Trigonal Ba2Ag from first principles

This crystal was derived from Ba2Au (P-3m1) by replacing Au by Ag.

We optimised the atoms and lattice with plane-wave r2SCAN in our DFT code, keeping the symmetry. For comparison we relaxed it with the hybrid HSE06 (our DFT code).

Computing times, on virtual CPUs of a shared Intel Xeon server
Method | k-points | One run
r2SCAN (our DFT code) | 9×9×5 | 50 s on 1 CPU
TPSS (Quantum ESPRESSO) | 9×9×5 | not given
HSE06 (our DFT code) | 7×7×4 | 71 s on 2 CPUs
HISS+SOC (our DFT code) | 7×7×4 | 2.9 min on 8 CPUs
One run is the wall time to compute the 3-atom cell from scratch, at fixed geometry with those k-points, plus any analysis of its bands, orbitals and charges, which differs between methods.

The plasma energy is the unscreened one, from the bands' slopes on the Fermi surface, which was sampled on a fine grid of its own, and not on the k-mesh. It is not the plasmon's energy, which is shifted by transitions between bands. Among metals that have been measured, Drude fits to optical data mostly come within 10% of such values for simple and noble metals. They are up to about 40% lower for transition metals and their compounds, and lower still for strongly correlated ones. The mean over directions is a root mean square. The resistivity is only the part that phonons cause in a perfect, ordered crystal, by the Boltzmann equation with harmonic phonons and no thermal expansion. ABINIT's is scaled to our DFT code's PBEsol plasma energy. In tests, half of 74 compounds measured 1.1 to 2 times r2SCAN's value, or 1.2 to 2.1 times PBEsol's, in part from their defects. A quarter measured more, carbides often several times as much, and a few about a third less than was computed. The mean over directions is the inverse of the mean conductivity, and is near a polycrystal's value. HSE06 tends to make a metal's bands too wide and its moments too large, so a GGA is often nearer to measurement.

Formation energy (eV/atom): r2SCAN gives −0.120, HSE06 gives −0.117
Volume per atom (Å³): r2SCAN gives 52.69, HSE06 gives 54.12
Resistivity from phonons at 300 K (mean over directions), in μΩ cm: r2SCAN gives 53.0
Drude plasma energy (mean over directions), in eV: r2SCAN gives 2.91

It has no band gap in r2SCAN, and the states at the Fermi level are mainly Ba d and Ba s. It has none in HSE06 or HISS+SOC either. LDA in the program VASP disagrees on the volume per atom, giving 45.80 Å³. Local-orbital WC in the program SIESTA disagrees on the volume per atom, giving 45.99 Å³.

At 0 K, r2SCAN finds no imaginary vibration in a supercell of 54 atoms.

The crystal is trigonal (P-3m1). Its primitive cell in extended XYZ format, in Å:
3
Lattice="4.8298 0 0 -2.4149 4.1827 0 0 0 7.8243" pbc="T T T"
Ba 0 2.788 1.847
Ba 2.415 1.394 5.977
Ag 0 0 0